Relaxed structures: HfZrCS

Superlattices of HfZrCS and HfZrCSe were built with (0001) interfaces. Each has n planes of S and then n of Se, and n was varied. Each stands free: its atoms and lattice relaxed, so the two kinds of layer share one in-plane lattice. The two pure crystals are given unstrained, in the same structure.

HfZrCS (P-6m2), relaxed in PBEsol (our DFT code):
{"group": "P-6m2", "cell": {"a": 3.365, "c": 12.034}, "sites": [["C", "2i", "2/3", "1/3", 0.2546], ["Hf", "2g", 0, 0, 0.3517], ["S", "1a", 0, 0, 0], ["S", "1d", "1/3", "2/3", 0.5], ["Zr", "2h", "1/3", "2/3", 0.1498]]}

HfZrCS (P-6m2), relaxed in N12 (VASP):
{"group": "P-6m2", "cell": {"a": 3.336, "c": 11.99}, "sites": [["C", "2i", "2/3", "1/3", 0.2553], ["Hf", "2g", 0, 0, 0.352], ["S", "1a", 0, 0, 0], ["S", "1d", "1/3", "2/3", 0.5], ["Zr", "2h", "1/3", "2/3", 0.1503]]}

HfZrCS (P-6m2), relaxed in HSE06 (our DFT code):
{"group": "P-6m2", "cell": {"a": 3.389, "c": 12.093}, "sites": [["C", "2i", "2/3", "1/3", 0.2541], ["Hf", "2g", 0, 0, 0.3503], ["S", "1a", 0, 0, 0], ["S", "1d", "1/3", "2/3", 0.5], ["Zr", "2h", "1/3", "2/3", 0.1504]]}

Hf2Zr2C2SeS (P-6m2), 1 + 1 superlattice, relaxed in PBEsol (our DFT code):
{"group": "P-6m2", "cell": {"a": 3.39, "c": 12.237}, "sites": [["C", "2i", "2/3", "1/3", 0.26], ["Hf", "2g", 0, 0, 0.3547], ["S", "1d", "1/3", "2/3", 0.5], ["Se", "1a", 0, 0, 0], ["Zr", "2h", "1/3", "2/3", 0.158]]}

Hf2Zr2C2SeS (P-6m2), 1 + 1 superlattice, relaxed in N12 (VASP):
{"group": "P-6m2", "cell": {"a": 3.361, "c": 12.196}, "sites": [["C", "2i", "2/3", "1/3", 0.2608], ["Hf", "2g", 0, 0, 0.355], ["S", "1d", "1/3", "2/3", 0.5], ["Se", "1a", 0, 0, 0], ["Zr", "2h", "1/3", "2/3", 0.1584]]}

Hf2Zr2C2SeS (P-6m2), 1 + 1 superlattice, relaxed in HSE06 (our DFT code):
{"group": "P-6m2", "cell": {"a": 3.414, "c": 12.294}, "sites": [["C", "2i", "2/3", "1/3", 0.2594], ["Hf", "2g", 0, 0, 0.3531], ["S", "1d", "1/3", "2/3", 0.5], ["Se", "1a", 0, 0, 0], ["Zr", "2h", "1/3", "2/3", 0.1582]]}

Hf2Zr2C2SeS (P3m1), 2 + 2 superlattice, relaxed in PBEsol (our DFT code):
{"group": "P3m1", "cell": {"a": 3.39, "c": 24.472}, "sites": [["C", "1c", "2/3", "1/3", 0.1272], ["C", "1c", "2/3", "1/3", 0.3781], ["C", "1c", "2/3", "1/3", 0.6273], ["C", "1c", "2/3", "1/3", 0.8674], ["Hf", "1a", 0, 0, 0.1745], ["Hf", "1a", 0, 0, 0.3309], ["Hf", "1a", 0, 0, 0.6747], ["Hf", "1a", 0, 0, 0.8199], ["S", "1a", 0, 0, 0.5027], ["S", "1b", "1/3", "2/3", 0.7474], ["Se", "1a", 0, 0, 0.9973], ["Se", "1b", "1/3", "2/3", 0.2526], ["Zr", "1b", "1/3", "2/3", 0.0762], ["Zr", "1b", "1/3", "2/3", 0.4294], ["Zr", "1b", "1/3", "2/3", 0.5761], ["Zr", "1b", "1/3", "2/3", 0.9183]]}

Hf2Zr2C2SeS (P3m1), 2 + 2 superlattice, relaxed in N12 (VASP):
{"group": "P3m1", "cell": {"a": 3.361, "c": 24.387}, "sites": [["C", "1c", "2/3", "1/3", 0.1276], ["C", "1c", "2/3", "1/3", 0.378], ["C", "1c", "2/3", "1/3", 0.6276], ["C", "1c", "2/3", "1/3", 0.8668], ["Hf", "1a", 0, 0, 0.1747], ["Hf", "1a", 0, 0, 0.3308], ["Hf", "1a", 0, 0, 0.6748], ["Hf", "1a", 0, 0, 0.8197], ["S", "1a", 0, 0, 0.5027], ["S", "1b", "1/3", "2/3", 0.7473], ["Se", "1a", 0, 0, 0.9973], ["Se", "1b", "1/3", "2/3", 0.2527], ["Zr", "1b", "1/3", "2/3", 0.0764], ["Zr", "1b", "1/3", "2/3", 0.4292], ["Zr", "1b", "1/3", "2/3", 0.5763], ["Zr", "1b", "1/3", "2/3", 0.918]]}

Hf2Zr2C2SeS (P3m1), 2 + 2 superlattice, relaxed in HSE06 (our DFT code):
{"group": "P3m1", "cell": {"a": 3.413, "c": 24.591}, "sites": [["C", "1c", "2/3", "1/3", 0.127], ["C", "1c", "2/3", "1/3", 0.3782], ["C", "1c", "2/3", "1/3", 0.627], ["C", "1c", "2/3", "1/3", 0.8677], ["Hf", "1a", 0, 0, 0.174], ["Hf", "1a", 0, 0, 0.3311], ["Hf", "1a", 0, 0, 0.6741], ["Hf", "1a", 0, 0, 0.8207], ["S", "1a", 0, 0, 0.5025], ["S", "1b", "1/3", "2/3", 0.7475], ["Se", "1a", 0, 0, 0.9975], ["Se", "1b", "1/3", "2/3", 0.2525], ["Zr", "1b", "1/3", "2/3", 0.0763], ["Zr", "1b", "1/3", "2/3", 0.429], ["Zr", "1b", "1/3", "2/3", 0.5762], ["Zr", "1b", "1/3", "2/3", 0.9185]]}

Hf2Zr2C2SeS (P-6m2), 3 + 3 superlattice, relaxed in r2SCAN (our DFT code):
{"group": "P-6m2", "cell": {"a": 3.432, "c": 36.902}, "sites": [["C", "2i", "2/3", "1/3", 0.0833], ["C", "2i", "2/3", "1/3", 0.257], ["C", "2i", "2/3", "1/3", 0.4166], ["Hf", "2g", 0, 0, 0.0524], ["Hf", "2g", 0, 0, 0.288], ["Hf", "2g", 0, 0, 0.3856], ["S", "1b", 0, 0, 0.5], ["S", "2h", "1/3", "2/3", 0.3368], ["Se", "1c", "1/3", "2/3", 0], ["Se", "2g", 0, 0, 0.1701], ["Zr", "2h", "1/3", "2/3", 0.1172], ["Zr", "2h", "1/3", "2/3", 0.223], ["Zr", "2h", "1/3", "2/3", 0.4507]]}

Hf2Zr2C2SeS (P-6m2), 3 + 3 superlattice, relaxed in PBEsol (our DFT code):
{"group": "P-6m2", "cell": {"a": 3.392, "c": 36.681}, "sites": [["C", "2i", "2/3", "1/3", 0.0836], ["C", "2i", "2/3", "1/3", 0.2569], ["C", "2i", "2/3", "1/3", 0.4169], ["Hf", "2g", 0, 0, 0.0522], ["Hf", "2g", 0, 0, 0.2885], ["Hf", "2g", 0, 0, 0.3854], ["S", "1b", 0, 0, 0.5], ["S", "2h", "1/3", "2/3", 0.3369], ["Se", "1c", "1/3", "2/3", 0], ["Se", "2g", 0, 0, 0.1702], ["Zr", "2h", "1/3", "2/3", 0.1176], ["Zr", "2h", "1/3", "2/3", 0.2229], ["Zr", "2h", "1/3", "2/3", 0.4511]]}

Hf2Zr2C2SeS (P-6m2), 3 + 3 superlattice, relaxed in N12 (VASP):
{"group": "P-6m2", "cell": {"a": 3.362, "c": 36.551}, "sites": [["C", "2i", "2/3", "1/3", 0.0835], ["C", "2i", "2/3", "1/3", 0.2573], ["C", "2i", "2/3", "1/3", 0.4166], ["Hf", "2g", 0, 0, 0.0521], ["Hf", "2g", 0, 0, 0.2887], ["Hf", "2g", 0, 0, 0.3852], ["S", "1b", 0, 0, 0.5], ["S", "2h", "1/3", "2/3", 0.3369], ["Se", "1c", "1/3", "2/3", 0], ["Se", "2g", 0, 0, 0.1703], ["Zr", "2h", "1/3", "2/3", 0.1175], ["Zr", "2h", "1/3", "2/3", 0.2231], ["Zr", "2h", "1/3", "2/3", 0.4508]]}

Hf2Zr2C2SeS (P-6m2), 3 + 3 superlattice, relaxed in HSE06 (our DFT code):
{"group": "P-6m2", "cell": {"a": 3.416, "c": 36.843}, "sites": [["C", "2i", "2/3", "1/3", 0.0837], ["C", "2i", "2/3", "1/3", 0.2565], ["C", "2i", "2/3", "1/3", 0.417], ["Hf", "2g", 0, 0, 0.0525], ["Hf", "2g", 0, 0, 0.2879], ["Hf", "2g", 0, 0, 0.3857], ["S", "1b", 0, 0, 0.5], ["S", "2h", "1/3", "2/3", 0.3367], ["Se", "1c", "1/3", "2/3", 0], ["Se", "2g", 0, 0, 0.1701], ["Zr", "2h", "1/3", "2/3", 0.1174], ["Zr", "2h", "1/3", "2/3", 0.2228], ["Zr", "2h", "1/3", "2/3", 0.4509]]}

HfZrCSe (P-6m2), relaxed in PBEsol (our DFT code):
{"group": "P-6m2", "cell": {"a": 3.417, "c": 12.431}, "sites": [["C", "2i", "2/3", "1/3", 0.2545], ["Hf", "2g", 0, 0, 0.3465], ["Se", "1a", 0, 0, 0], ["Se", "1d", "1/3", "2/3", 0.5], ["Zr", "2h", "1/3", "2/3", 0.1548]]}

HfZrCSe (P-6m2), relaxed in N12 (VASP):
{"group": "P-6m2", "cell": {"a": 3.388, "c": 12.394}, "sites": [["C", "2i", "2/3", "1/3", 0.2551], ["Hf", "2g", 0, 0, 0.3469], ["Se", "1a", 0, 0, 0], ["Se", "1d", "1/3", "2/3", 0.5], ["Zr", "2h", "1/3", "2/3", 0.1552]]}

HfZrCSe (P-6m2), relaxed in HSE06 (our DFT code):
{"group": "P-6m2", "cell": {"a": 3.442, "c": 12.486}, "sites": [["C", "2i", "2/3", "1/3", 0.254], ["Hf", "2g", 0, 0, 0.3455], ["Se", "1a", 0, 0, 0], ["Se", "1d", "1/3", "2/3", 0.5], ["Zr", "2h", "1/3", "2/3", 0.1553]]}
